Computed properties of La2Ir3CuTl4 (P-4m2)

This crystal was derived from La2Ir3CuAl4 (P-4m2) by replacing Al by Tl.

Structure relaxed by r2SCAN in a DFT program. Relaxed separately: the hybrid HSE06, PBEsol and the machine-learned potential PET-OMat-S.

Computing times, on virtual CPUs of a shared AMD EPYC server
Method | k-points | One run
r2SCAN | 7×7×3 | 56 s on 1 CPU
PBEsol | 7×7×3 | 40 s on 1 CPU
r2SCAN+D3(BJ)+SOC | 7×7×3 | 6.4 min on 12 CPUs
HSE06 | 7×7×3 | 56 s on 6 CPUs
PET-OMat-S | n/a | under 1 s on 1 CPU
One run is the wall time to compute the 10-atom cell from scratch, at fixed geometry with those k-points, plus any analysis of its bands, orbitals and charges, which differs between methods.

The cell's proportions changed by 26% as it relaxed. A machine-learned potential finds that this structure, once disturbed, distorts and gains at least 36 meV per atom. HSE06 tends to make a metal's bands too wide and its moments too large, so a GGA is often nearer to measurement. The density of states is a broadened average over interpolated bands, and can be 20% or more from the value at the Fermi level itself.

data_La2Ir3CuTl4
_symmetry_space_group_name_H-M 'P-4m2'
_symmetry_Int_Tables_number 115
_cell_length_a 4.179
_cell_length_b 4.179
_cell_length_c 13.091
_cell_angle_alpha 90
_cell_angle_beta 90
_cell_angle_gamma 90
loop_
_atom_site_label
_atom_site_fract_x
_atom_site_fract_y
_atom_site_fract_z
Tl1 0.5 0.5 0.5
Tl2 0 0 0.5
Tl3 0.5 0 0.1308
Cu1 0.5 0.5 0
La1 0 0.5 0.2775
Ir1 0 0 0
Ir2 0.5 0 0.3366

Property | r2SCAN | HSE06 | PBEsol | PET-OMat-S
Formation energy (eV/atom) | −0.126 | −0.149 | −0.045 | −0.066
Volume per atom (Å³) | 22.87 | 22.76 | 22.23 | 23.34
Density of states at E_F (states/eV per atom) | 0.42 | 0.36 | 0.43 | n/a
Highest phonon at Γ (cm⁻¹) | n/a | 172 | 177 | 165

It has no band gap in r2SCAN. It has none in HSE06 either.

At 0 K, r2SCAN finds a vibration that is very soft or unstable.